Monoclinic YIn2Te2S2 from first principles

This crystal was derived from Sc3Te2S2 (C2/m) by replacing 66.7% of the Sc by In in an ordered pattern, then replacing Sc by Y.

The geometry is from r2SCAN (500 eV cutoff) under symmetry constraints. Values from PBEsol and the machine-learned potential PET-OMAD-S follow a separate relaxation.

Computing times, on virtual CPUs of a shared AMD EPYC server
Method | k-points | One run
r2SCAN | 11×11×6 | 2.8 min on 2 CPUs
PBEsol | 11×11×6 | 2.9 min on 1 CPU
HSE06 | 9×9×5 | 2 min on 12 CPUs
PET-OMAD-S | n/a | under 1 s on 1 CPU
One run is the wall time to compute the 7-atom cell from scratch, at fixed geometry with those k-points, plus any analysis of its bands, orbitals and charges, which differs between methods.

A machine-learned potential finds that this structure, once disturbed, distorts and gains at least 20 meV per atom. The formation energy's elemental references include the S8 molecule. The density of states is a broadened average over interpolated bands, and can be 20% or more from the value at the Fermi level itself.

The crystal is monoclinic (Cm). Its primitive cell in JSON:
{"lattice_angstrom": [[6.7523, -2.0505, -0.0604], [6.7523, 2.0505, -0.0604], [-1.1587, 0.0, 7.238]], "species": ["S", "S", "In", "In", "Y", "Te", "Te"], "fractional": [[0.3698, 0.3698, 0.1049], [0.6393, 0.6393, 0.8995], [0.9867, 0.9867, 0.0034], [0.7543, 0.7543, 0.2387], [0.2419, 0.2419, 0.7725], [0.1264, 0.1264, 0.3588], [0.8816, 0.8816, 0.6222]]}

Property | r2SCAN | PBEsol | PET-OMAD-S
Formation energy (eV/atom) | −0.996 | −0.811 | −0.820
Volume per atom (Å³) | 28.59 | 27.36 | 27.40
Density of states at E_F (states/eV per atom) | 0.30 | 0.32 | n/a
Highest phonon at Γ (cm⁻¹) | 240 | n/a | 237

It has no band gap in r2SCAN. It has none in HSE06 either. The hybrid HISS in a DFT program has no result, as it relaxes the crystal to another structure.

At 0 K, r2SCAN finds no imaginary vibration at the zone centre, though PET-OMAD-S finds almost no stiffness against one strain.